Relaxed structures: Fe3Co2Ni3

The amount of Mn in Fe3Co2Ni3 was varied, by putting it in place of one Fe atom (site 1 of 3) in cells of 32 and 16 atoms. In each cell the atoms and the lattice relaxed.

Fe3Co2Ni3 (P3m1), spin-polarized, relaxed in r2SCAN (VASP):
{"group": "P3m1", "cell": {"a": 2.483, "c": 16.556}, "sites": [["Co", "1b", "1/3", "2/3", 0.0614], ["Co", "1c", "2/3", "1/3", 0.6864], ["Fe", "1c", "2/3", "1/3", 0.1911], ["Fe", "1c", "2/3", "1/3", 0.4408], ["Fe", "1c", "2/3", "1/3", 0.9318], ["Ni", "1b", "1/3", "2/3", 0.3158], ["Ni", "1b", "1/3", "2/3", 0.5652], ["Ni", "1b", "1/3", "2/3", 0.8075]]}

Mn substituting for Fe (site 1 of 3) in Fe3Co2Ni3 (P3m1), 8.33% Mn, spin-polarized, relaxed in PBEsol (our DFT code) (doubtful):
{"group": "P3m1", "cell": {"a": 4.923, "c": 16.103}, "sites": [["Co", "1a", 0, 0, 0.6878], ["Co", "1b", "1/3", "2/3", 0.0632], ["Co", "3d", 0.0004, 0.5002, 0.6876], ["Co", "3d", 0.3315, 0.1657, 0.0642], ["Fe", "1a", 0, 0, 0.4389], ["Fe", "1a", 0, 0, 0.9363], ["Fe", "3d", 0.0003, 0.5001, 0.9374], ["Fe", "3d", 0.5, 0.0001, 0.4379], ["Fe", "3d", 0.5008, 0.0017, 0.1862], ["Mn", "1a", 0, 0, 0.1858], ["Ni", "1b", "1/3", "2/3", 0.3124], ["Ni", "1b", "1/3", "2/3", 0.5634], ["Ni", "1b", "1/3", "2/3", 0.8117], ["Ni", "3d", 0.3323, 0.1661, 0.3119], ["Ni", "3d", 0.3336, 0.1668, 0.5635], ["Ni", "3d", 0.3336, 0.1668, 0.8115]]}

Mn substituting for Fe (site 1 of 3) in Fe3Co2Ni3 (P3m1), 8.33% Mn, spin-polarized, relaxed in r2SCAN (VASP) (doubtful):
{"group": "P3m1", "cell": {"a": 4.998, "c": 16.534}, "sites": [["Co", "1a", 0, 0, 0.6865], ["Co", "1b", "1/3", "2/3", 0.0625], ["Co", "3d", 0.0001, 0.5, 0.6864], ["Co", "3d", 0.3308, 0.1654, 0.0604], ["Fe", "1a", 0, 0, 0.4409], ["Fe", "1a", 0, 0, 0.9305], ["Fe", "3d", 0.0001, 0.5001, 0.932], ["Fe", "3d", 0.0006, 0.5003, 0.4409], ["Fe", "3d", 0.505, 0.01, 0.1903], ["Mn", "1a", 0, 0, 0.193], ["Ni", "1b", "1/3", "2/3", 0.3145], ["Ni", "1b", "1/3", "2/3", 0.5656], ["Ni", "1b", "1/3", "2/3", 0.8073], ["Ni", "3d", 0.3333, 0.1666, 0.5656], ["Ni", "3d", 0.3338, 0.1669, 0.8071], ["Ni", "3d", 0.3357, 0.1679, 0.317]]}

Mn substituting for Fe (site 1 of 3) in Fe3Co2Ni3 (P3m1), 16.7% Mn, spin-polarized, relaxed in PBEsol (our DFT code):
16
Lattice="2.4575 0 0 -1.2287 2.1282 0 0 0 32.166" pbc="T T T"
Co 0 1.419 1.068
Mn 1.229 0.709 2.96
Ni 0 1.419 4.951
Fe 1.229 0.709 6.985
Ni 0 1.419 9.005
Co 1.229 0.709 11.005
Ni 0 1.419 13.002
Fe 1.229 0.709 15.032
Co 0 1.419 17.07
Fe 1.229 0.709 19.105
Ni 0 1.419 21.145
Fe 1.229 0.709 23.179
Ni 0 1.419 25.2
Co 1.229 0.709 27.202
Ni 0 1.419 29.201
Fe 1.229 0.709 31.217

Mn substituting for Fe (site 1 of 3) in Fe3Co2Ni3 (P3m1), 16.7% Mn, spin-polarized, relaxed in r2SCAN (VASP) (doubtful):
16
Lattice="2.5059 0 0 -1.2529 2.1701 0 0 0 33.0579" pbc="T T T"
Co 0 1.447 0.981
Mn 1.253 0.723 3.168
Ni 0 1.447 5.253
Fe 1.253 0.723 7.31
Ni 0 1.447 9.368
Co 1.253 0.723 11.363
Ni 0 1.447 13.356
Fe 1.253 0.723 15.409
Co 0 1.447 17.548
Fe 1.253 0.723 19.692
Ni 0 1.447 21.748
Fe 1.253 0.723 23.805
Ni 0 1.447 25.861
Co 1.253 0.723 27.854
Ni 0 1.447 29.845
Fe 1.253 0.723 31.902
